Relaxed structures: SrMgIn2

In SrMgIn2, every In atom was replaced by Ga or Tl. Each began in the structure of SrMgIn2, and the atoms and the lattice relaxed within its symmetry.

SrMgIn2 (Fm-3m), relaxed in TPSS (VASP):
{"group": "Fm-3m", "cell": {"a": 7.608}, "sites": [["In", "8c", 0.25, 0.25, 0.25], ["Mg", "4b", 0, 0, 0.5], ["Sr", "4a", 0, 0, 0]]}

SrMgIn2 (Fm-3m), relaxed in mBEEF (VASP):
{"group": "Fm-3m", "cell": {"a": 7.644}, "sites": [["In", "8c", 0.25, 0.25, 0.25], ["Mg", "4b", 0, 0, 0.5], ["Sr", "4a", 0, 0, 0]]}

SrMgIn2 (Fm-3m), relaxed in sX-LDA (VASP):
{"group": "Fm-3m", "cell": {"a": 7.531}, "sites": [["In", "8c", 0.25, 0.25, 0.25], ["Mg", "4b", 0, 0, 0.5], ["Sr", "4a", 0, 0, 0]]}

SrMgGa2 (Fm-3m), relaxed in PBEsol (VASP):
{"group": "Fm-3m", "cell": {"a": 7.146}, "sites": [["Ga", "8c", 0.25, 0.25, 0.25], ["Mg", "4b", 0, 0, 0.5], ["Sr", "4a", 0, 0, 0]]}

SrMgGa2 (Fm-3m), relaxed in LDA (GPAW):
{"group": "Fm-3m", "cell": {"a": 7.05}, "sites": [["Ga", "8c", 0.25, 0.25, 0.25], ["Mg", "4b", 0, 0, 0.5], ["Sr", "4a", 0, 0, 0]]}

SrMgGa2 (Fm-3m), relaxed in TPSS (VASP):
{"group": "Fm-3m", "cell": {"a": 7.221}, "sites": [["Ga", "8c", 0.25, 0.25, 0.25], ["Mg", "4b", 0, 0, 0.5], ["Sr", "4a", 0, 0, 0]]}

SrMgGa2 (Fm-3m), relaxed in mBEEF (VASP):
{"group": "Fm-3m", "cell": {"a": 7.312}, "sites": [["Ga", "8c", 0.25, 0.25, 0.25], ["Mg", "4b", 0, 0, 0.5], ["Sr", "4a", 0, 0, 0]]}

SrMgGa2 (Fm-3m), relaxed in HSE06 (VASP):
{"group": "Fm-3m", "cell": {"a": 7.243}, "sites": [["Ga", "8c", 0.25, 0.25, 0.25], ["Mg", "4b", 0, 0, 0.5], ["Sr", "4a", 0, 0, 0]]}

SrMgGa2 (Fm-3m), relaxed in sX-LDA (VASP):
{"group": "Fm-3m", "cell": {"a": 7.152}, "sites": [["Ga", "8c", 0.25, 0.25, 0.25], ["Mg", "4b", 0, 0, 0.5], ["Sr", "4a", 0, 0, 0]]}

SrMgTl2 (Fm-3m), relaxed in r2SCAN (VASP):
{"group": "Fm-3m", "cell": {"a": 7.679}, "sites": [["Mg", "4b", 0, 0, 0.5], ["Sr", "4a", 0, 0, 0], ["Tl", "8c", 0.25, 0.25, 0.25]]}

SrMgTl2 (Fm-3m), relaxed in PBEsol (VASP):
{"group": "Fm-3m", "cell": {"a": 7.602}, "sites": [["Mg", "4b", 0, 0, 0.5], ["Sr", "4a", 0, 0, 0], ["Tl", "8c", 0.25, 0.25, 0.25]]}

SrMgTl2 (Fm-3m), relaxed in LDA (GPAW):
{"group": "Fm-3m", "cell": {"a": 7.481}, "sites": [["Mg", "4b", 0, 0, 0.5], ["Sr", "4a", 0, 0, 0], ["Tl", "8c", 0.25, 0.25, 0.25]]}

SrMgTl2 (Fm-3m), relaxed in TPSS (VASP):
{"group": "Fm-3m", "cell": {"a": 7.697}, "sites": [["Mg", "4b", 0, 0, 0.5], ["Sr", "4a", 0, 0, 0], ["Tl", "8c", 0.25, 0.25, 0.25]]}

SrMgTl2 (Fm-3m), relaxed in mBEEF (VASP):
{"group": "Fm-3m", "cell": {"a": 7.686}, "sites": [["Mg", "4b", 0, 0, 0.5], ["Sr", "4a", 0, 0, 0], ["Tl", "8c", 0.25, 0.25, 0.25]]}

SrMgTl2 (Fm-3m), relaxed in HSE06 (VASP):
{"group": "Fm-3m", "cell": {"a": 7.694}, "sites": [["Mg", "4b", 0, 0, 0.5], ["Sr", "4a", 0, 0, 0], ["Tl", "8c", 0.25, 0.25, 0.25]]}

SrMgTl2 (Fm-3m), relaxed in sX-LDA (VASP):
{"group": "Fm-3m", "cell": {"a": 7.611}, "sites": [["Mg", "4b", 0, 0, 0.5], ["Sr", "4a", 0, 0, 0], ["Tl", "8c", 0.25, 0.25, 0.25]]}
